Relaxed structures: MnVAsSb

In MnVAsSb at 2 GPa, every As atom was replaced by P or Bi. Each began in the structure of MnVAsSb, and the atoms and the lattice relaxed at 2 GPa within its symmetry.

MnVPSb (P3m1), at 2 GPa, spin-polarized, relaxed in PBEsol (VASP):
{"group": "P3m1", "cell": {"a": 3.208, "c": 6.66}, "sites": [["Mn", "1a", 0, 0, 0.4596], ["P", "1b", "1/3", "2/3", 0.2599], ["Sb", "1c", "2/3", "1/3", 0.742], ["V", "1a", 0, 0, 0.0384]]}

MnVBiSb (P3m1), at 2 GPa, spin-polarized, relaxed in PBEsol (VASP):
{"group": "P3m1", "cell": {"a": 3.962, "c": 5.837}, "sites": [["Bi", "1b", "1/3", "2/3", 0.2571], ["Mn", "1a", 0, 0, 0.5102], ["Sb", "1c", "2/3", "1/3", 0.743], ["V", "1a", 0, 0, 0.9897]]}
